ZnHgC4N4Se3S (P1)

ZnHgC4N4Se3S was derived from CdHgC4N4Se4 (I-4) by replacing 25% of the Se by S in an ordered pattern, then replacing Cd by Zn.

How was it computed?
Structure relaxed by r2SCAN in our DFT code. Also run on that structure: G0W0@HSE06 (VASP).

Computing times, on virtual CPUs of a shared AMD EPYC server
Method | k-points | One run
r2SCAN (our DFT code) | 5×5×3 | 3.5 min on 1 CPU
TASK (VASP) | 5×5×3 | not given
r2SCAN (our DFT code, second run) | 5×5×3 | 1.9 min on 1 CPU
HSE06 (VASP) | 3×3×2 | not given
r2SCANh (our DFT code) | 4×4×2 | 2.2 min on 2 CPUs
G0W0@HSE06 (VASP) | 2×2×1 | not given
evGW0@r2SCAN (VASP) | 2×2×1 | not given
One run is the wall time to compute the 14-atom cell from scratch, at fixed geometry with those k-points, plus any analysis of its bands, orbitals and charges, which differs between methods. Semilocal runs correct the energies, forces and stresses of r2SCANh (our DFT code) for a coarse k-mesh, and a single run's time leaves them out.

The G0W0@HSE06 gap is rough, as its basis and k-mesh aren't fully converged. Spin-orbit coupling is left out of the properties listed below, though the crystal holds Hg. The formation energy's elemental references include diamond-cubic C and the S8 molecule.

Where are the atoms?
Triclinic, P1 (No. 1), with a = 4.841 Å, b = 8.291 Å, c = 8.309 Å, α = 85.2°, β = 73.6°, γ = 73.4°
C (0.177, 0.654, 0.210), (0.179, 0.784, 0.646), (0.045, 0.353, 0.786), (0.610, 0.211, 0.354)
N (0.023, 0.597, 0.320), (0.392, 0.676, 0.592), (0.944, 0.408, 0.676), (0.659, 0.322, 0.406)
S (0.398, 0.729, 0.055)
Se (0.847, 0.952, 0.723), (0.202, 0.273, 0.958), (0.527, 0.038, 0.279)
Zn (0.758, 0.502, 0.496)
Hg (0.987, 0.002, 0.000)

What does the calculation predict?
Property | r2SCAN | G0W0@HSE06
Band gap (eV) | 2.66 | 4.55
Formation energy (eV/atom) | 0.125 | n/a
Volume per atom (Å³) | 21.90 | n/a

In r2SCAN the gap is indirect; the valence edge is mainly Se p; the conduction edge is mainly Hg s and Se p. The self-consistent evGW0@r2SCAN in the program VASP gives a band gap of 4.47 eV. The machine-learned potential MACE-MPA-0 disagrees on the volume per atom, giving 24.98 Å³. Local-orbital LDA in the program SIESTA has no result, as its relaxation didn't settle in 14 steps.

What is known of its stability?
At 0 K, r2SCAN finds no imaginary vibration at the zone centre. In r2SCAN it is unstable against its elements.